Ga2BPAs2 (Imm2)

This crystal was built from Ga2AlPAs2 (Imm2; itself made from GaAs by substitution) by replacing Al by B.

How was it computed?
Structure relaxed by r2SCAN in the program VASP. Also run on that structure: G0W0@HSE06 (VASP). Relaxed separately: PBEsol (VASP).

Computing times, on virtual CPUs of a shared AMD EPYC server
Method | k-points | One run
r2SCAN (VASP) | 10×10×10 | 3.8 min on 4 CPUs
PBEsol (VASP) | 10×10×10 | 3.5 min on 2 CPUs
rSCAN (VASP) | 10×10×10 | 17 min on 2 CPUs
HSE06 (VASP) | 6×6×6 | 46 min on 16 CPUs
G0W0@HSE06 (VASP) | 3×3×3 | 13 min on 16 CPUs
evGW0@PBEsol (VASP) | 3×3×3 | 8 min on 16 CPUs
RPA@r2SCAN (VASP) | n/a | 1.7 h on 16 CPUs
One run is the wall time to compute the 6-atom cell from scratch, at fixed geometry with those k-points, plus any analysis of its bands, orbitals and charges, which differs between methods. The RPA's time for a cell covers about twenty starts of its program, on the primitive cell and several k-meshes, which count as one run.

The G0W0@HSE06 gap is rough, as its basis and k-mesh aren't fully converged. The formation energy's elemental references include orthorhombic P.

What does the calculation predict?
Property | Method and value
Band gap (eV) | r2SCAN gives 0.60, G0W0@HSE06 gives 1.27, PBEsol gives 0.26
Formation energy (eV/atom) | r2SCAN gives −0.249, PBEsol gives −0.147
Volume per atom (Å³) | r2SCAN gives 18.57, PBEsol gives 18.41
Harmonic-mean electron mass (m_e) | r2SCAN gives 0.301
Harmonic-mean hole mass (m_e) | r2SCAN gives 0.19

In r2SCAN the gap is indirect; the valence edge is mainly As p. The self-consistent evGW0@PBEsol in the program VASP gives a band gap of 1.02 eV.

What is known of its stability?
At 0 K, the machine-learned potential PET-OMAD-S finds no imaginary vibration in a supercell of 48 atoms. The RPA's numerical error is about 5 meV per atom in a crystal with a clear gap and 15 in one without, or at times three times that, so it doesn't resolve smaller differences. In RPA@r2SCAN (VASP), at the r2SCAN geometry, this crystal's formation energy from the elements is −0.254 eV/atom.

Where are the atoms?
The crystal is orthorhombic (Imm2). Its primitive cell in POSCAR format:
Ga2BPAs2
1.0
3.6958 0 0
0 0 5.362
1.8479 -5.6215 -2.681
B P Ga As
1 1 2 2
Direct
0 0.9944 0
0.5 0.7956 0
0.6581 0.3493 0.6838
0.3419 0.6655 0.3162
0.1504 0.0722 0.6991
0.8496 0.373 0.3009

Ga has 3 As at 2.40 to 2.44 and 1 P at 2.36 Å; B has 2 As at 2.09 and 2 P at 2.13 Å.